Relaxed structures from a DFT study of Si (Fd-3m) with N on 1.85% of the Si sites (9.2×10²⁰ cm⁻³); periodic array of neutral dopants, at the undoped r2SCAN lattice

They can include metastable forms, forms that only their symmetry keeps from distorting, and reference structures, such as a clean host or a free molecule. Many lattices were held, and may come from another functional.

A doped cell (Si53N, net moment 0.9 μB), relaxed in r2SCAN on the undoped crystal's lattice:
{"group": "R3m", "cell": {"a": 11.549, "c": 28.29}, "sites": [["N", "3a", 0, 0, 0.1063], ["Si", "3a", 0, 0, 0.2167], ["Si", "3a", 0, 0, 0.4581], ["Si", "3a", 0, 0, 0.5415], ["Si", "3a", 0, 0, 0.791], ["Si", "3a", 0, 0, 0.8741], ["Si", "9b", 0.0923, 0.1846, 0.0965], ["Si", "9b", 0.1088, 0.2176, 0.0139], ["Si", "9b", 0.11, 0.555, 0.098], ["Si", "9b", 0.1102, 0.5551, 0.0148], ["Si", "9b", 0.1103, 0.5552, 0.3467], ["Si", "9b", 0.1111, 0.5555, 0.4302], ["Si", "9b", 0.221, 0.442, 0.905], ["Si", "9b", 0.2214, 0.4428, 0.9886], ["Si", "9b", 0.2219, 0.4437, 0.5677], ["Si", "9b", 0.222, 0.4439, 0.2358], ["Si", "9b", 0.2221, 0.4443, 0.6509], ["Si", "9b", 0.2222, 0.1111, 0.6526], ["Si", "18c", 0.0018, 0.335, 0.8746], ["Si", "18c", 0.0111, 0.3433, 0.7912]]}

A doped cell (Si53N), relaxed in r2SCAN on the undoped crystal's lattice:
{"group": "F-43m", "cell": {"a": 16.333}, "sites": [["N", "4b", 0, 0, 0.5], ["Si", "4c", 0.25, 0.25, 0.25], ["Si", "16e", 0.073, 0.073, 0.573], ["Si", "16e", 0.0833, 0.0833, 0.9167], ["Si", "16e", 0.1667, 0.1667, 0.1667], ["Si", "16e", 0.1668, 0.1668, 0.8333], ["Si", "24f", 0, 0, 0.1669], ["Si", "24g", 0.0834, 0.25, 0.75], ["Si", "48h", 0.0002, 0.1636, 0.3364], ["Si", "48h", 0.0835, 0.0835, 0.2502]]}
